Trigonal MgCd2ZnO4 from first principles

The starting structure is that of ZnO (F-43m), with 1/2 of the Zn replaced by Cd and 1/4 of the Zn replaced by Mg in one ordered arrangement.

How was it computed?
Structure relaxed by PBEsol in the program VASP. Relaxed separately: the machine-learned potential CHGNet 0.3.0.

Computing times, on virtual CPUs of a shared server
Method | k-points | Work | Runs | Total CPU time
PBEsol (VASP) | 13×13×13 | 4 cells of 8 atoms, relaxed | 40 | 7.8 h
CHGNet 0.3.0 | n/a | 4 cells of 8 atoms, relaxed, with phonons and elastic constants | 276 | 4.1 min
This crystal was computed as one of a series. A total includes any relaxation, mostly from another method's geometry, and further runs for band edges, spin states, other properties or references, whose cells and meshes can differ.

Where are the atoms?
data_MgCd2ZnO4
_symmetry_space_group_name_H-M 'R3m'
_symmetry_Int_Tables_number 160
_cell_length_a 3.371
_cell_length_b 3.371
_cell_length_c 34.016
_cell_angle_alpha 90
_cell_angle_beta 90
_cell_angle_gamma 120
loop_
_atom_site_label
_atom_site_fract_x
_atom_site_fract_y
_atom_site_fract_z
O1 0 0 0.6837
O2 0 0 0.443
O3 0 0 0.1839
O4 0 0 0.9428
Mg1 0 0 0.5002
Zn1 0 0 0.9999
Cd1 0 0 0.7482
Cd2 0 0 0.2483

Mg has 4 O at 1.95 to 2.03 Å; Zn has 4 O at 1.94 to 2.03 Å; Cd has 4 O at 2.17 to 2.19 Å.

What does the calculation predict?
Band gap (eV): PBEsol gives 0.25
Formation energy (eV/atom): PBEsol gives −1.508
Volume per atom (Å³): PBEsol gives 13.95, CHGNet 0.3.0 gives 14.68
Bulk modulus (GPa): CHGNet 0.3.0 gives 95

The PBEsol gap is so narrow that the bands may be crossed or inverted.

What is known of its stability?
At 0 K, CHGNet 0.3.0 finds no imaginary vibration in a supercell of 32 atoms.